Monoclinic Ba4RhAsCl2 from first principles

Ba4RhAsCl2 was built from Ba4RhAsBr2 (P2/m) by replacing Br by Cl.

How was it computed?
Structure relaxed by r2SCAN in our DFT code. Also run on that structure: G0W0@r2SCAN (VASP). Relaxed separately: PBEsol (our DFT code) and r2SCAN+D3(BJ) (our DFT code).

Computing times, on virtual CPUs of a shared AMD EPYC server
Method | k-points | One run
r2SCAN (our DFT code) | 4×6×4 | 78 s on 1 CPU
PBEsol (our DFT code) | 4×6×4 | 48 s on 1 CPU
r2SCAN+D3(BJ) (our DFT code) | 4×6×4 | 42 s on 1 CPU
HSE06 (VASP) | 2×3×2 | not given
sX-LDA (VASP) | 2×3×2 | not given
G0W0@r2SCAN (VASP) | 2×4×2 | not given
evGW@r2SCAN (VASP) | 2×4×2 | not given
One run is the wall time to compute the 8-atom cell from scratch, at fixed geometry with those k-points, plus any analysis of its bands, orbitals and charges, which differs between methods.

The G0W0@r2SCAN gap is rough, as its basis and k-mesh aren't fully converged.

Where are the atoms?
The crystal is monoclinic (P2/m). Its primitive cell in POSCAR format:
Ba4RhAsCl2
1.0
7.9835 0 0.0087
0 4.6171 0
-2.6923 0 7.6045
As Cl Rh Ba
1 2 1 4
Direct
0.5 0.5 0
0 0.5 0.5
0.5 0 0.5
0 0 0
0.2451 0 0.7791
0.7549 0 0.2209
0.2359 0.5 0.2215
0.7641 0.5 0.7785

What is known of its stability?
At 0 K, r2SCAN finds no imaginary vibration at the zone centre.

What does the calculation predict?
Property | r2SCAN | G0W0@r2SCAN | PBEsol | r2SCAN+D3(BJ)
Band gap (eV) | 1.11 | 1.55 | 0.81 | 1.08
Formation energy (eV/atom) | −1.630 | n/a | −1.402 | −1.650
Volume per atom (Å³) | 35.05 | n/a | 33.43 | 34.34
Bulk modulus (GPa) | n/a | n/a | 31 | n/a
Harmonic-mean electron mass (m_e) | 0.528 | n/a | 0.452 | 0.524
Harmonic-mean hole mass (m_e) | n/a | n/a | 1.05 | n/a

In r2SCAN the gap is indirect. evGW@r2SCAN tends to overestimate gaps. The self-consistent evGW@r2SCAN in the program VASP gives a band gap of 1.52 eV.